Magnetic moments of MnBi2F12 (I-42d)

The starting structure is that of MnAs2F12 (I-42d), with As replaced by Bi.

Method
VASP relaxed the atoms and the lattice in PBE+U, with PBE PAW potentials (F, Mn_pv, Bi), a 520 eV cutoff, Gaussian smearing of 0.05 eV, U = 3.9 eV on Mn d and 4×4×4 k-points along the computed cell's own vectors. r2SCAN was run once at that geometry, with no U, from the same starting spins. The spins are collinear and spin–orbit coupling is left out, so no moment has an orbital part. An atom's moment is the part within a sphere round it, so the atoms' moments needn't add up to the cell's. In a test, such moments on V to Ni lay typically 0.2 to 0.4 μB from measured ordered moments. In a test, a search of spin orders like the one below ended with antiparallel spins for three in four known antiferromagnets, and with parallel ones for seven in eight ferromagnets.

Computing times, on virtual CPUs of a shared Intel Xeon server
Method | k-points | Work | Runs | Total CPU time
PBE+U (VASP) | 4×4×4 | 1 cell of 30 atoms, relaxed | 3 | 6.4 h
r2SCAN (VASP) | 4×4×4 | 1 cell of 30 atoms, fixed geometry | 1 | 7.3 h
A total includes any relaxation, mostly from another method's geometry, and further runs for band edges, spin states, other properties or references, whose cells and meshes can differ.

The PBE+U formation energy is against the pure elements, each relaxed by the same method but with no U on Mn. It includes the fitted corrections of Wang et al. (2021) that the Materials Project uses: −0.462 eV for each F and −1.668 eV for each Mn. In a test on known compounds, such values lay typically 0.05 eV per atom from measured enthalpies, and over 0.18 in one case of ten. It doesn't show whether the crystal is stable against other compounds.

Results
Property | Method and value
Net spin moment of the 30-atom cell | PBE+U gives 10.00 μB, r2SCAN gives 10.00 μB
Formation energy | PBE+U gives −2.359 eV/atom
Volume | PBE+U gives 18.59 Å³ per atom

In PBE+U the state given has parallel spins, and a gap at the computed k-points. Its spins started with sizes of 5 μB on Mn. The crystal was first relaxed from a start with parallel spins, and one other pattern of signs was then tried at that geometry. The first state is the one given. The other had antiparallel spins that cancel, and lay within 1 meV per atom of Mn of it, above or below. So small a difference leaves the true order open. The relaxation kept the symmetry of the atoms and their starting spins. Any distortions of under 0.02 Å were then averaged out.

Structure
The crystal is tetragonal, I-42d (No. 122), with a = 8.157 Å, c = 16.766 Å. These and the sites are of the conventional cell, and the computed one has 30 atoms.

Element | Site | Position | Spin moment in PBE+U (μB) | Spin moment in r2SCAN (μB)
F | 16e | 0.0359, 0.3170, 0.0460 | 0.01 | 0.02
F | 16e | 0.0311, 0.1573, 0.3780 | 0.02 | 0.03
F | 16e | 0.4508, 0.2527, 0.0337 | 0.00 | 0.00
Mn | 4b | 0, 0, 1/2 | 4.65 | 4.55
Bi | 8c | 0, 0, 0.2824 | 0.02 | 0.02